Relaxed structures: ScTiTaO6

Films of ScTiTaO6 with (100) faces were cut to different thicknesses. Each has the bulk's composition, and bare surfaces. The in-plane lattice was held at the bulk's, and all atoms relaxed.

ScTiTaO6 (P42nm), relaxed in r2SCAN (VASP):
{"group": "P4_2nm", "cell": {"a": 4.714, "c": 9.237}, "sites": [["O", "4c", 0.1867, 0.1867, 0.4962], ["O", "4c", 0.1999, 0.1999, 0.1749], ["O", "4c", 0.2026, 0.2026, 0.8212], ["Sc", "2a", 0, 0, 0.9997], ["Ta", "2a", 0, 0, 0.6657], ["Ti", "2a", 0, 0, 0.3313]]}

ScTiTaO6 (P42nm), relaxed in PBEsol (VASP):
{"group": "P4_2nm", "cell": {"a": 4.704, "c": 9.189}, "sites": [["O", "4c", 0.1875, 0.1875, 0.4958], ["O", "4c", 0.1995, 0.1995, 0.1748], ["O", "4c", 0.2027, 0.2027, 0.8216], ["Sc", "2a", 0, 0, 0.9999], ["Ta", "2a", 0, 0, 0.6656], ["Ti", "2a", 0, 0, 0.3314]]}

The (100) surface of ScTiTaO6 (P42nm), 4.7 Å film, relaxed in r2SCAN (VASP):
18
Lattice="4.7143 0 0 0 9.2372 0 0 0 17.2589" pbc="T T F"
O 0.725 1.716 6.465
O 0.798 7.552 6.512
O 0.914 4.639 6.621
Sc 0.196 0.01 7.41
Ti 0.273 6.173 7.485
Ta 0.217 3.134 7.565
O 3.69 4.616 8.21
O 3.681 7.635 8.216
O 3.648 1.646 8.252
O 1.324 3.016 9.043
O 1.291 6.265 9.007
O 1.333 9.234 9.049
Ta 2.574 7.752 9.694
Ti 2.63 1.555 9.774
Sc 2.553 4.628 9.849
O 3.271 0.02 10.638
O 3.155 2.933 10.747
O 3.082 6.335 10.794

The (100) surface of ScTiTaO6 (P42nm), 4.7 Å film, relaxed in PBEsol (VASP):
18
Lattice="4.7042 0 0 0 9.1891 0 0 0 17.2589" pbc="T T F"
O 0.718 1.7 6.466
O 0.797 7.518 6.515
O 0.91 4.617 6.616
Sc 0.202 0.01 7.418
Ti 0.275 6.141 7.488
Ta 0.215 3.117 7.572
O 3.677 4.594 8.206
O 3.677 7.595 8.21
O 3.641 1.636 8.253
O 1.325 3.001 9.049
O 1.289 6.23 9.006
O 1.324 9.188 9.053
Ta 2.567 7.712 9.686
Ti 2.627 1.547 9.771
Sc 2.554 4.604 9.841
O 3.262 0.022 10.643
O 3.149 2.924 10.743
O 3.071 6.295 10.793

The (100) surface of ScTiTaO6 (P42nm), 7.1 Å film, relaxed in r2SCAN (VASP):
27
Lattice="4.7143 0 0 0 9.2372 0 0 0 19.6111" pbc="T T F"
O 0.469 1.693 6.399
O 0.611 7.569 6.48
O 0.788 4.656 6.587
Sc 4.698 0 7.409
Ta 0.097 3.134 7.528
Ti 0.138 6.188 7.477
O 3.608 4.608 8.173
O 3.608 7.622 8.306
O 3.583 1.676 8.358
O 1.396 0.026 8.942
O 1.339 3.009 8.922
O 1.321 6.262 8.934
Ti 2.357 1.493 9.806
Sc 2.357 4.633 9.806
Ta 2.357 7.733 9.806
O 3.318 0.026 10.669
O 3.375 3.009 10.689
O 3.393 6.262 10.677
O 1.131 1.676 11.253
O 1.106 7.622 11.305
O 1.106 4.608 11.438
Ta 4.618 3.134 12.083
Ti 4.576 6.188 12.134
Sc 0.016 0 12.202
O 3.926 4.656 13.024
O 4.103 7.569 13.131
O 4.246 1.693 13.212

The (100) surface of ScTiTaO6 (P42nm), 7.1 Å film, relaxed in PBEsol (VASP):
27
Lattice="4.7042 0 0 0 9.1891 0 0 0 19.6111" pbc="T T F"
O 0.455 1.674 6.404
O 0.61 7.536 6.489
O 0.779 4.636 6.584
Sc 4.692 9.187 7.418
Ta 0.092 3.118 7.537
Ti 0.138 6.155 7.484
O 3.592 4.587 8.174
O 3.599 7.58 8.305
O 3.573 1.674 8.364
O 1.389 0.027 8.943
O 1.34 2.994 8.925
O 1.317 6.225 8.935
Ti 2.352 1.481 9.806
Sc 2.352 4.607 9.806
Ta 2.352 7.692 9.806
O 3.315 0.027 10.668
O 3.365 2.994 10.686
O 3.387 6.225 10.676
O 1.131 1.674 11.247
O 1.105 7.58 11.306
O 1.113 4.587 11.437
Ta 4.612 3.118 12.074
Ti 4.566 6.155 12.127
Sc 0.012 9.187 12.193
O 3.925 4.636 13.027
O 4.094 7.536 13.122
O 4.249 1.674 13.207

The (100) surface of ScTiTaO6 (P42nm), 9.4 Å film, relaxed in r2SCAN (VASP):
36
Lattice="4.7143 0 0 0 9.2372 0 0 0 21.9632" pbc="T T F"
O 0.542 1.698 6.391
O 0.678 7.562 6.46
O 0.87 4.648 6.566
Sc 0.089 -0.001 7.411
Ta 0.189 3.14 7.516
Ti 0.218 6.183 7.455
O 3.685 4.606 8.157
O 3.676 7.633 8.297
O 3.664 1.66 8.361
O 1.455 0.036 8.924
O 1.42 3.017 8.91
O 1.396 6.245 8.894
Ti 2.496 1.539 9.8
Sc 2.5 4.632 9.799
Ta 2.442 7.719 9.77
O 3.3 0.025 10.669
O 3.361 2.995 10.727
O 3.376 6.286 10.709
O 1.004 7.613 11.236
O 1.019 1.667 11.254
O 0.943 4.644 11.294
Sc 0.143 0.013 12.164
Ta 0.085 3.1 12.193
Ti 0.139 6.158 12.163
O 3.812 4.654 13.039
O 3.753 1.627 13.069
O 3.778 7.635 13.053
O 1.307 6.279 13.602
O 1.319 3.015 13.666
O 1.328 9.224 13.806
Ta 2.546 7.758 14.447
Ti 2.575 1.564 14.508
Sc 2.446 4.618 14.552
O 3.227 0.03 15.397
O 3.035 2.944 15.503
O 2.899 6.316 15.572

The (100) surface of ScTiTaO6 (P42nm), 9.4 Å film, relaxed in PBEsol (VASP):
36
Lattice="4.7042 0 0 0 9.1891 0 0 0 21.9632" pbc="T T F"
O 0.532 1.68 6.397
O 0.683 7.529 6.472
O 0.859 4.628 6.565
Sc 0.095 9.187 7.421
Ta 0.187 3.122 7.528
Ti 0.218 6.151 7.464
O 3.67 4.582 8.163
O 3.668 7.593 8.294
O 3.658 1.655 8.37
O 1.45 0.041 8.926
O 1.423 3.002 8.917
O 1.393 6.206 8.897
Ti 2.495 1.53 9.805
Sc 2.501 4.607 9.803
Ta 2.435 7.68 9.768
O 3.296 0.026 10.674
O 3.35 2.979 10.733
O 3.369 6.252 10.71
O 0.998 7.574 11.23
O 1.016 1.658 11.253
O 0.944 4.62 11.29
Sc 0.149 0.013 12.161
Ta 0.083 3.085 12.195
Ti 0.143 6.125 12.158
O 3.802 4.636 13.037
O 3.775 7.597 13.046
O 3.745 1.611 13.066
O 1.306 6.25 13.593
O 1.316 2.998 13.67
O 1.317 9.176 13.8
Ta 2.539 7.717 14.435
Ti 2.57 1.556 14.5
Sc 2.447 4.592 14.543
O 3.211 0.033 15.398
O 3.035 2.935 15.492
O 2.884 6.274 15.566
